Orthorhombic Sr4Ag6AlGa from first principles

Sr4Ag6AlGa was derived from Sr2Au3Ga (Pmm2) by replacing 50% of the Ga by Al in an ordered pattern, then replacing Au by Ag.

How was it computed?
Structure relaxed by r2SCAN in our DFT code. Relaxed separately: the hybrid HSE06 (our DFT code), PBEsol (our DFT code) and the machine-learned potential PET-OMAD-S.

Computing times, on virtual CPUs of a shared Intel Xeon server
Method | k-points | One run
r2SCAN (our DFT code) | 5×5×5 | 3.5 min on 2 CPUs
r2SCAN (VASP) | 5×5×5 | not given
PBEsol (our DFT code) | 5×5×5 | 5.4 min on 1 CPU
r2SCAN+SOC (our DFT code) | 5×5×5 | 5.8 min on 4 CPUs
HISS (our DFT code) | 5×5×5 | 4.2 min on 8 CPUs
HSE06 (our DFT code) | 5×5×5 | 3.9 min on 8 CPUs
PET-OMAD-S | n/a | under 1 s on 1 CPU
One run is the wall time to compute the 12-atom cell from scratch, at fixed geometry with those k-points, plus any analysis of its bands, orbitals and charges, which differs between methods.

A machine-learned potential finds that this structure, once disturbed, distorts and gains at least 21 meV per atom. HSE06 tends to make a metal's bands too wide and its moments too large, so a GGA is often nearer to measurement. The density of states is a broadened average over interpolated bands, and can be 20% or more from the value at the Fermi level itself.

Where are the atoms?
The crystal is orthorhombic (Fmm2). Its primitive cell in fractional coordinates:
a, b, c = 6.277, 6.277, 9.107 Å; α, β, γ = 107.31°, 107.31°, 97.85°
Al 0.4072 0.9072 0.8145
Ga 0.9066 0.4066 0.8131
Sr 0.9969 0.9969 0.9938
Sr 0.4969 0.4969 0.9938
Sr 0.4929 0.9929 0.4831
Sr 0.9902 0.4902 0.4831
Ag 0.9128 0.9124 0.3252
Ag 0.4124 0.4128 0.3252
Ag 0.087 0.0829 0.6699
Ag 0.5829 0.587 0.6699
Ag 0.0703 0.5703 0.1405
Ag 0.5697 0.0697 0.1395

What does the calculation predict?
Method | Formation energy (eV/atom) | Volume per atom (Å³) | Density of states within 0.4 eV of E_F (states/eV per atom)
r2SCAN | −0.285 | 26.41 | 0.54
HSE06 | −0.256 | 27.08 | 0.48
PBEsol | −0.264 | 25.26 | 0.56
PET-OMAD-S | −0.260 | 25.47 | n/a

It has no band gap in r2SCAN. It has none in HISS or HSE06 either.

What is known of its stability?
At 0 K, PET-OMAD-S finds it unstable, with imaginary vibration at the zone centre (down to 62i cm⁻¹).